Relaxed structures: Ni2AgIn

In Ni2AgIn, one In atom in 9 (6-fold site) was replaced by Mg, Ge or Sn. All runs used one cell of 36 atoms, in which the atoms and the lattice relaxed.

Ni2AgIn (P-3m1), relaxed in PBEsol:
{"group": "P-3m1", "cell": {"a": 5.065, "c": 8.686}, "sites": [["Ag", "1b", 0, 0, 0.5], ["Ag", "2d", "1/3", "2/3", 0.7483], ["In", "1a", 0, 0, 0], ["In", "2d", "1/3", "2/3", 0.25], ["Ni", "3e", 0, 0.5, 0], ["Ni", "3f", 0, 0.5, 0.5]]}

Ni2AgIn (P-3m1), relaxed in r2SCAN+rVV10:
{"group": "P-3m1", "cell": {"a": 5.074, "c": 8.683}, "sites": [["Ag", "1b", 0, 0, 0.5], ["Ag", "2d", "1/3", "2/3", 0.7482], ["In", "1a", 0, 0, 0], ["In", "2d", "1/3", "2/3", 0.2498], ["Ni", "3e", 0, 0.5, 0], ["Ni", "3f", 0, 0.5, 0.5]]}

Mg substituting for In (6-fold site) in Ni2AgIn (P-3m1), 1 in 9, relaxed in r2SCAN:
{"group": "P-31m", "cell": {"a": 8.811, "c": 8.722}, "sites": [["Ag", "1b", 0, 0, 0.5], ["Ag", "2d", "1/3", "2/3", 0.5], ["Ag", "6k", 0, 0.3328, 0.251], ["In", "2c", "1/3", "2/3", 0], ["In", "6k", 0, 0.3305, 0.7504], ["Mg", "1a", 0, 0, 0], ["Ni", "3f", 0, 0.5, 0], ["Ni", "3g", 0, 0.5, 0.5], ["Ni", "6i", 0.1669, 0.3339, 0], ["Ni", "6j", 0.1667, 0.3335, 0.5]]}

Mg substituting for In (6-fold site) in Ni2AgIn (P-3m1), 1 in 9, relaxed in PBEsol:
{"group": "P-31m", "cell": {"a": 8.759, "c": 8.681}, "sites": [["Ag", "1b", 0, 0, 0.5], ["Ag", "2d", "1/3", "2/3", 0.5], ["Ag", "6k", 0, 0.3328, 0.2509], ["In", "2c", "1/3", "2/3", 0], ["In", "6k", 0, 0.3308, 0.7501], ["Mg", "1a", 0, 0, 0], ["Ni", "3f", 0, 0.5, 0], ["Ni", "3g", 0, 0.5, 0.5], ["Ni", "6i", 0.167, 0.3339, 0], ["Ni", "6j", 0.1667, 0.3335, 0.5]]}

Mg substituting for In (6-fold site) in Ni2AgIn (P-3m1), 1 in 9, relaxed in r2SCAN+rVV10:
{"group": "P-31m", "cell": {"a": 8.772, "c": 8.679}, "sites": [["Ag", "1b", 0, 0, 0.5], ["Ag", "2d", "1/3", "2/3", 0.5], ["Ag", "6k", 0, 0.3329, 0.251], ["In", "2c", "1/3", "2/3", 0], ["In", "6k", 0, 0.3306, 0.7503], ["Mg", "1a", 0, 0, 0], ["Ni", "3f", 0, 0.5, 0], ["Ni", "3g", 0, 0.5, 0.5], ["Ni", "6i", 0.1669, 0.3337, 0], ["Ni", "6j", 0.1667, 0.3335, 0.5]]}

Ge substituting for In (6-fold site) in Ni2AgIn (P-3m1), 1 in 9, relaxed in r2SCAN:
{"group": "P-31m", "cell": {"a": 8.757, "c": 8.777}, "sites": [["Ag", "1b", 0, 0, 0.5], ["Ag", "2d", "1/3", "2/3", 0.5], ["Ag", "6k", 0, 0.3343, 0.2519], ["Ge", "1a", 0, 0, 0], ["In", "2c", "1/3", "2/3", 0], ["In", "6k", 0, 0.334, 0.7502], ["Ni", "3f", 0, 0.5, 0], ["Ni", "3g", 0, 0.5, 0.5], ["Ni", "6i", 0.1605, 0.321, 0], ["Ni", "6j", 0.1666, 0.3331, 0.5]]}

Ge substituting for In (6-fold site) in Ni2AgIn (P-3m1), 1 in 9, relaxed in PBEsol:
{"group": "P-31m", "cell": {"a": 8.707, "c": 8.731}, "sites": [["Ag", "1b", 0, 0, 0.5], ["Ag", "2d", "1/3", "2/3", 0.5], ["Ag", "6k", 0, 0.3342, 0.2517], ["Ge", "1a", 0, 0, 0], ["In", "2c", "1/3", "2/3", 0], ["In", "6k", 0, 0.3339, 0.75], ["Ni", "3f", 0, 0.5, 0], ["Ni", "3g", 0, 0.5, 0.5], ["Ni", "6i", 0.1608, 0.3216, 0], ["Ni", "6j", 0.1666, 0.3332, 0.5]]}

Ge substituting for In (6-fold site) in Ni2AgIn (P-3m1), 1 in 9, relaxed in r2SCAN+rVV10:
{"group": "P-31m", "cell": {"a": 8.719, "c": 8.732}, "sites": [["Ag", "1b", 0, 0, 0.5], ["Ag", "2d", "1/3", "2/3", 0.5], ["Ag", "6k", 0, 0.3343, 0.2519], ["Ge", "1a", 0, 0, 0], ["In", "2c", "1/3", "2/3", 0], ["In", "6k", 0, 0.334, 0.7502], ["Ni", "3f", 0, 0.5, 0], ["Ni", "3g", 0, 0.5, 0.5], ["Ni", "6i", 0.1606, 0.3213, 0], ["Ni", "6j", 0.1666, 0.3331, 0.5]]}

Sn substituting for In (6-fold site) in Ni2AgIn (P-3m1), 1 in 9, relaxed in r2SCAN:
{"group": "P-31m", "cell": {"a": 8.821, "c": 8.741}, "sites": [["Ag", "1b", 0, 0, 0.5], ["Ag", "2d", "1/3", "2/3", 0.5], ["Ag", "6k", 0, 0.3334, 0.252], ["In", "2c", "1/3", "2/3", 0], ["In", "6k", 0, 0.335, 0.75], ["Ni", "3f", 0, 0.5, 0], ["Ni", "3g", 0, 0.5, 0.5], ["Ni", "6i", 0.1655, 0.331, 0], ["Ni", "6j", 0.1666, 0.3332, 0.5], ["Sn", "1a", 0, 0, 0]]}

Sn substituting for In (6-fold site) in Ni2AgIn (P-3m1), 1 in 9, relaxed in PBEsol:
{"group": "P-31m", "cell": {"a": 8.769, "c": 8.697}, "sites": [["Ag", "1b", 0, 0, 0.5], ["Ag", "2d", "1/3", "2/3", 0.5], ["Ag", "6k", 0, 0.3332, 0.2518], ["In", "2c", "1/3", "2/3", 0], ["In", "6k", 0, 0.3349, 0.7498], ["Ni", "3f", 0, 0.5, 0], ["Ni", "3g", 0, 0.5, 0.5], ["Ni", "6i", 0.1657, 0.3313, 0], ["Ni", "6j", 0.1666, 0.3332, 0.5], ["Sn", "1a", 0, 0, 0]]}

Sn substituting for In (6-fold site) in Ni2AgIn (P-3m1), 1 in 9, relaxed in r2SCAN+rVV10:
{"group": "P-31m", "cell": {"a": 8.782, "c": 8.696}, "sites": [["Ag", "1b", 0, 0, 0.5], ["Ag", "2d", "1/3", "2/3", 0.5], ["Ag", "6k", 0, 0.3334, 0.252], ["In", "2c", "1/3", "2/3", 0], ["In", "6k", 0, 0.335, 0.75], ["Ni", "3f", 0, 0.5, 0], ["Ni", "3g", 0, 0.5, 0.5], ["Ni", "6i", 0.1656, 0.3311, 0], ["Ni", "6j", 0.1666, 0.3332, 0.5], ["Sn", "1a", 0, 0, 0]]}
